La2N (P4/mmm)

This crystal was modelled from La2O (P4/mmm) by replacing O by N.

How was it computed?
The geometry is from PBEsol (our DFT code, 420 eV cutoff) under symmetry constraints. Values from the machine-learned potential SevenNet-0 follow a separate relaxation.

Computing times, on virtual CPUs of a shared AMD EPYC server
Method | k-points | One run
PBEsol (our DFT code) | 10×10×7 | 16 s on 1 CPU
r2SCAN (our DFT code) | 10×10×7 | 18 s on 1 CPU
TM (VASP) | 10×10×7 | not given
HSE06 (our DFT code) | 8×8×6 | 34 s on 2 CPUs
RPA@r2SCAN (VASP) | n/a | not given
SevenNet-0 | n/a | under 1 s on 1 CPU
One run is the wall time to compute the 3-atom cell from scratch, at fixed geometry with those k-points, plus any analysis of its bands, orbitals and charges, which differs between methods. The RPA's time for a cell covers about twenty starts of its program, on the primitive cell and several k-meshes, which count as one run.

The plasma energy is the unscreened one, from the bands' slopes on the Fermi surface, which was sampled on a fine grid of its own, and not on the k-mesh. It is not the plasmon's energy, which is shifted by transitions between bands. Among metals that have been measured, Drude fits to optical data mostly come within 10% of such values for simple and noble metals. They are up to about 40% lower for transition metals and their compounds, and lower still for strongly correlated ones. The mean over directions is a root mean square. The resistivity is only the part that phonons cause in a perfect, ordered crystal, by the Boltzmann equation with harmonic phonons and no thermal expansion. In tests, half of 74 compounds measured 1.1 to 2 times r2SCAN's value, or 1.2 to 2.1 times PBEsol's, in part from their defects. A quarter measured more, carbides often several times as much, and a few about a third less than was computed. With a mean free path under about 3 nm a real metal's resistivity begins to saturate. That is left out, and may be why PBEsol puts titanium's and vanadium's about 25% high. Vanadium's is 60% high in r2SCAN, which makes its coupling too strong. The mean over directions is the inverse of the mean conductivity, and is near a polycrystal's value.

What does the calculation predict?
Formation energy (eV/atom): PBEsol gives −0.903, SevenNet-0 gives −0.888
Volume per atom (Å³): PBEsol gives 23.18, SevenNet-0 gives 24.42
Resistivity from phonons at 300 K (mean over directions), in μΩ cm: PBEsol gives 36.2
Drude plasma energy (mean over directions), in eV: PBEsol gives 5.04

It has no band gap in PBEsol, and the states at the Fermi level are mainly La d. It has none in HSE06 either. r2SCAN in our DFT code disagrees on the resistivity from phonons at 300 K (mean over directions), giving 56.4 μΩ cm. WC in the program GPAW has no result, as it didn't converge within the allowed steps.

What is known of its stability?
At 0 K, PBEsol finds no imaginary vibration in a supercell of 96 atoms. The RPA's numerical error is about 5 meV per atom in a crystal with a clear gap and 15 in one without, or at times three times that, so it doesn't resolve smaller differences. In RPA@r2SCAN (VASP), at the PBEsol geometry and so with some strain energy, this crystal's formation energy from the elements is −0.804 eV/atom.

Where are the atoms?
data_La2N
_symmetry_space_group_name_H-M 'P4/mmm'
_symmetry_Int_Tables_number 123
_cell_length_a 3.715
_cell_length_b 3.715
_cell_length_c 5.04
_cell_angle_alpha 90
_cell_angle_beta 90
_cell_angle_gamma 90
loop_
_atom_site_label
_atom_site_fract_x
_atom_site_fract_y
_atom_site_fract_z
N1 0 0 0.5
La1 0 0 0
La2 0.5 0.5 0.5